Hexagonal Cr2SbBi from first principles

This crystal was derived from Mn2SbBi (P-6m2; itself made from MnSb by substitution) by replacing Mn by Cr.

Method
VASP relaxed the cell in PBE, with PBE PAW potentials (Cr_pv, Sb, Bi_d), a 500 eV cutoff, Gaussian smearing of 0.1 eV. A copy was also relaxed with the machine-learned potential PET-OMat-S.

Computing times, on virtual CPUs of a shared server
Method | k-points | One run
PBE (VASP) | 10×10×7 | 2.3 min on 1 CPU
PET-OMat-S | n/a | under 1 s on 1 CPU
One run is the wall time to compute the 4-atom cell from scratch, at fixed geometry with those k-points, plus any analysis of its bands, orbitals and charges, which differs between methods.

The density of states is a broadened average over interpolated bands, and can be 20% or more from the value at the Fermi level itself. The Fermi velocity is from interpolated bands, which at times puts it 10 to 20% too low. Bulk Cr2SbBi was computed with parallel spins. At its relaxed geometry under PBE, the lower of two antiparallel starts ends about 45 meV per magnetic atom higher, and no other order was tried.

Properties
Property | PBE | PET-OMat-S
Formation energy (eV/atom) | 0.259 | 0.266
Spin moment per atom (μB) | 1.49 | n/a
Volume per atom (Å³) | 21.82 | 21.76
Bulk modulus (GPa) | n/a | 68
Density of states at E_F (states/eV per atom) | 0.58 | n/a
Mean Fermi velocity (10⁵ m/s) | 4.2 | n/a

It has no band gap in PBE, and the states at the Fermi level are mainly Cr d.

Stability
At 0 K, PET-OMat-S finds no imaginary vibration in a supercell of 32 atoms. In PBE it is unstable against its elements.

Structure
The crystal is hexagonal (P-6m2). Its primitive cell in extended XYZ format, in Å:
4
Lattice="4.0903 0 0 -2.0451 3.5423 0 0 0 6.0253" pbc="T T T"
Cr 0 0 4.471
Cr 0 0 1.554
Sb 2.045 1.181 3.013
Bi 0 2.362 0